Relaxed structures: Zr2Mo5CrN8

Hydrostatic pressure was applied to Zr2Mo5CrN8. The atoms and the lattice relaxed at each pressure.

Zr2Mo5CrN8 (P2/m), unstable to distortion according to a learned potential, relaxed in r2SCAN (VASP):
{"group": "P2/m", "cell": {"a": 4.987, "b": 2.915, "c": 11.351, "beta": 90.19}, "sites": [["Cr", "1e", 0.5, 0.5, 0], ["Mo", "1a", 0, 0, 0], ["Mo", "1c", 0, 0, 0.5], ["Mo", "1h", 0.5, 0.5, 0.5], ["Mo", "2n", 0.4996, 0.5, 0.7556], ["N", "2m", 0.3415, 0, 0.6245], ["N", "2m", 0.3422, 0, 0.1148], ["N", "2n", 0.1693, 0.5, 0.3783], ["N", "2n", 0.1776, 0.5, 0.8845], ["Zr", "2m", 0.0021, 0, 0.2477]]}

Zr2Mo5CrN8 (P2/m), unstable to distortion according to a learned potential, relaxed in vdW-DF2 (SIESTA):
{"group": "P2/m", "cell": {"a": 5.134, "b": 3.004, "c": 11.606, "beta": 90.29}, "sites": [["Cr", "1e", 0.5, 0.5, 0], ["Mo", "1a", 0, 0, 0], ["Mo", "1c", 0, 0, 0.5], ["Mo", "1h", 0.5, 0.5, 0.5], ["Mo", "2n", 0.4999, 0.5, 0.7557], ["N", "2m", 0.3409, 0, 0.6247], ["N", "2m", 0.3414, 0, 0.1152], ["N", "2n", 0.1681, 0.5, 0.3777], ["N", "2n", 0.1763, 0.5, 0.8838], ["Zr", "2m", 0.0015, 0, 0.2479]]}

Zr2Mo5CrN8 (P2/m), at 3 GPa, relaxed in r2SCAN (VASP):
{"group": "P2/m", "cell": {"a": 4.97, "b": 2.905, "c": 11.326, "beta": 90.18}, "sites": [["Cr", "1e", 0.5, 0.5, 0], ["Mo", "1a", 0, 0, 0], ["Mo", "1c", 0, 0, 0.5], ["Mo", "1h", 0.5, 0.5, 0.5], ["Mo", "2n", 0.4996, 0.5, 0.7555], ["N", "2m", 0.3415, 0, 0.6245], ["N", "2m", 0.3425, 0, 0.1147], ["N", "2n", 0.1694, 0.5, 0.3783], ["N", "2n", 0.1778, 0.5, 0.8846], ["Zr", "2m", 0.0022, 0, 0.2477]]}

Zr2Mo5CrN8 (P2/m), at 3 GPa, relaxed in PBEsol (VASP):
{"group": "P2/m", "cell": {"a": 4.939, "b": 2.871, "c": 11.275, "beta": 90.1}, "sites": [["Cr", "1e", 0.5, 0.5, 0], ["Mo", "1a", 0, 0, 0], ["Mo", "1c", 0, 0, 0.5], ["Mo", "1h", 0.5, 0.5, 0.5], ["Mo", "2n", 0.4993, 0.5, 0.7552], ["N", "2m", 0.3411, 0, 0.6244], ["N", "2m", 0.3436, 0, 0.1151], ["N", "2n", 0.1712, 0.5, 0.3784], ["N", "2n", 0.1808, 0.5, 0.8847], ["Zr", "2m", 0.0016, 0, 0.2476]]}

Zr2Mo5CrN8 (P2/m), at 3 GPa, relaxed in vdW-DF2 (SIESTA):
{"group": "P2/m", "cell": {"a": 5.112, "b": 2.99, "c": 11.576, "beta": 90.26}, "sites": [["Cr", "1e", 0.5, 0.5, 0], ["Mo", "1a", 0, 0, 0], ["Mo", "1c", 0, 0, 0.5], ["Mo", "1h", 0.5, 0.5, 0.5], ["Mo", "2n", 0.4997, 0.5, 0.7556], ["N", "2m", 0.3409, 0, 0.6247], ["N", "2m", 0.3417, 0, 0.1151], ["N", "2n", 0.1683, 0.5, 0.3777], ["N", "2n", 0.1765, 0.5, 0.8838], ["Zr", "2m", 0.0018, 0, 0.2479]]}

Zr2Mo5CrN8 (P2/m), at 6 GPa, relaxed in r2SCAN (VASP):
{"group": "P2/m", "cell": {"a": 4.954, "b": 2.894, "c": 11.304, "beta": 90.17}, "sites": [["Cr", "1e", 0.5, 0.5, 0], ["Mo", "1a", 0, 0, 0], ["Mo", "1c", 0, 0, 0.5], ["Mo", "1h", 0.5, 0.5, 0.5], ["Mo", "2n", 0.4996, 0.5, 0.7555], ["N", "2m", 0.3415, 0, 0.6246], ["N", "2m", 0.3427, 0, 0.1147], ["N", "2n", 0.1695, 0.5, 0.3782], ["N", "2n", 0.178, 0.5, 0.8846], ["Zr", "2m", 0.0022, 0, 0.2476]]}

Zr2Mo5CrN8 (P2/m), at 6 GPa, relaxed in PBEsol (VASP):
{"group": "P2/m", "cell": {"a": 4.924, "b": 2.861, "c": 11.252, "beta": 90.1}, "sites": [["Cr", "1e", 0.5, 0.5, 0], ["Mo", "1a", 0, 0, 0], ["Mo", "1c", 0, 0, 0.5], ["Mo", "1h", 0.5, 0.5, 0.5], ["Mo", "2n", 0.4993, 0.5, 0.7552], ["N", "2m", 0.3411, 0, 0.6245], ["N", "2m", 0.3438, 0, 0.115], ["N", "2n", 0.1712, 0.5, 0.3784], ["N", "2n", 0.181, 0.5, 0.8847], ["Zr", "2m", 0.0017, 0, 0.2475]]}

Zr2Mo5CrN8 (P2/m), at 6 GPa, relaxed in vdW-DF2 (SIESTA):
{"group": "P2/m", "cell": {"a": 5.091, "b": 2.977, "c": 11.546, "beta": 90.25}, "sites": [["Cr", "1e", 0.5, 0.5, 0], ["Mo", "1a", 0, 0, 0], ["Mo", "1c", 0, 0, 0.5], ["Mo", "1h", 0.5, 0.5, 0.5], ["Mo", "2n", 0.4996, 0.5, 0.7556], ["N", "2m", 0.3408, 0, 0.6248], ["N", "2m", 0.3421, 0, 0.115], ["N", "2n", 0.1684, 0.5, 0.3777], ["N", "2n", 0.1768, 0.5, 0.8839], ["Zr", "2m", 0.0019, 0, 0.2478]]}

Zr2Mo5CrN8 (P2/m), at 9 GPa, relaxed in r2SCAN (VASP):
{"group": "P2/m", "cell": {"a": 4.939, "b": 2.884, "c": 11.282, "beta": 90.16}, "sites": [["Cr", "1e", 0.5, 0.5, 0], ["Mo", "1a", 0, 0, 0], ["Mo", "1c", 0, 0, 0.5], ["Mo", "1h", 0.5, 0.5, 0.5], ["Mo", "2n", 0.4996, 0.5, 0.7555], ["N", "2m", 0.3415, 0, 0.6246], ["N", "2m", 0.3429, 0, 0.1146], ["N", "2n", 0.1695, 0.5, 0.3782], ["N", "2n", 0.1781, 0.5, 0.8846], ["Zr", "2m", 0.0022, 0, 0.2476]]}

Zr2Mo5CrN8 (P2/m), at 9 GPa, relaxed in PBEsol (VASP):
{"group": "P2/m", "cell": {"a": 4.909, "b": 2.852, "c": 11.23, "beta": 90.09}, "sites": [["Cr", "1e", 0.5, 0.5, 0], ["Mo", "1a", 0, 0, 0], ["Mo", "1c", 0, 0, 0.5], ["Mo", "1h", 0.5, 0.5, 0.5], ["Mo", "2n", 0.4993, 0.5, 0.7551], ["N", "2m", 0.3411, 0, 0.6245], ["N", "2m", 0.3439, 0, 0.115], ["N", "2n", 0.1712, 0.5, 0.3784], ["N", "2n", 0.1811, 0.5, 0.8847], ["Zr", "2m", 0.0017, 0, 0.2475]]}

Zr2Mo5CrN8 (P2/m), at 9 GPa, relaxed in vdW-DF2 (SIESTA):
{"group": "P2/m", "cell": {"a": 5.071, "b": 2.965, "c": 11.515, "beta": 90.23}, "sites": [["Cr", "1e", 0.5, 0.5, 0], ["Mo", "1a", 0, 0, 0], ["Mo", "1c", 0, 0, 0.5], ["Mo", "1h", 0.5, 0.5, 0.5], ["Mo", "2n", 0.4995, 0.5, 0.7555], ["N", "2m", 0.3409, 0, 0.6248], ["N", "2m", 0.3425, 0, 0.1148], ["N", "2n", 0.1684, 0.5, 0.3777], ["N", "2n", 0.1768, 0.5, 0.8839], ["Zr", "2m", 0.0021, 0, 0.2478]]}
